Relaxed structures: HfSiO4

One point defect at a time was put into HfSiO4: Si vacancy; O interstitial. The perfect cell has 48 atoms. Its lattice was held, and the atoms relaxed.

A neutral O interstitial in HfSiO4 (Pmn21), 48-atom cell, relaxed in PBEsol:
49
Lattice="-5.9602 0 -4.4573 5.9602 0 -4.4573 0 -9.139 0" pbc="T T T"
Hf -0.021 -3.232 -8.878
O -0.01 -4.923 -7.585
O -0.024 -0.136 -7.572
Hf -1.52 -5.951 -6.768
Si 1.471 -0.959 -6.669
Si -1.52 -0.921 -6.688
Hf 1.46 -5.909 -6.623
O -1.52 -3.608 -5.901
O 2.952 -1.78 -5.89
O -3.076 -1.696 -5.884
O 0.035 -1.696 -5.884
O -2.989 -6.906 -5.671
O -0.052 -6.906 -5.671
O 2.983 -6.852 -5.625
O -1.52 -8.961 -5.314
O 4.44 -8.969 -5.346
O -4.541 -8.93 -5.339
O 1.5 -8.93 -5.339
O -4.473 -4.236 -5.311
O 1.432 -4.236 -5.311
O 4.44 -4.219 -5.304
O -1.52 -4.719 -4.925
Si 2.938 -8.165 -4.479
Si -3.004 -8.132 -4.434
Si -0.037 -8.132 -4.434
Hf -3.008 -3.214 -4.441
Hf -0.033 -3.214 -4.441
Hf 2.941 -3.232 -4.421
O 4.44 -7.385 -3.682
O -4.467 -7.328 -3.668
O -1.52 -7.321 -3.657
O 1.426 -7.328 -3.668
O -1.52 -2.257 -3.406
O -4.484 -2.24 -3.428
O 1.443 -2.24 -3.428
O 4.44 -2.216 -3.411
O 2.93 -4.923 -3.127
O -3.004 -0.159 -3.106
O -0.037 -0.159 -3.106
O 2.943 -0.136 -3.115
O -3.058 -4.823 -3.008
O 0.017 -4.823 -3.008
Hf 1.459 -5.909 -2.165
Hf -1.52 -5.83 -2.216
Si -1.52 -0.978 -2.217
Si 1.448 -0.959 -2.212
O -0.033 -1.78 -1.433
O -0.064 -6.852 -1.168
Si -0.019 -8.165 -0.022
